Crystal record: FePtMn6 (Cmcm)

This crystal was built from FePtNi6 (Cmcm; itself made from Ni3Fe by substitution) by replacing Ni by Mn.

PBEsol: plane-wave DFT (VASP), gave the structure
PET-OMat-S: machine-learned potential, relaxed for itself

Computing times, on virtual CPUs of a shared Intel Xeon (Granite Rapids) server
Method | k-points | One run
PBEsol (VASP) | 6×6×7 | 45 min on 16 CPUs
PET-OMat-S | n/a | under 1 s on 1 CPU
One run is the wall time to compute the 16-atom cell from scratch, at fixed geometry with those k-points, plus any analysis of its bands, orbitals and charges, which differs between methods.

The formation energy's elemental references include antiferromagnetic fcc Mn. The spins were started parallel, and another order may lie lower.

The crystal is orthorhombic, Cmcm (No. 63), with a = 7.097 Å, b = 10.104 Å, c = 5.065 Å. Its sites are Fe 4c (0, 0.1248, 1/4); Mn 4c (0, 0.1221, 3/4), 8d (1/4, 1/4, 0), 4c (0, 0.3698, 1/4), 8e (0.234, 0, 0); Pt 4c (0, 0.6223, 1/4).

Property | Method and value
Formation energy (eV/atom) | PET-OMat-S gives −0.104
Volume per atom (Å³) | PET-OMat-S gives 12.17
Bulk modulus (GPa) | PET-OMat-S gives 122

PBEsol in our DFT code has no result, as it didn't converge within the allowed steps.

At 0 K, PET-OMat-S finds no imaginary vibration in a supercell of 32 atoms.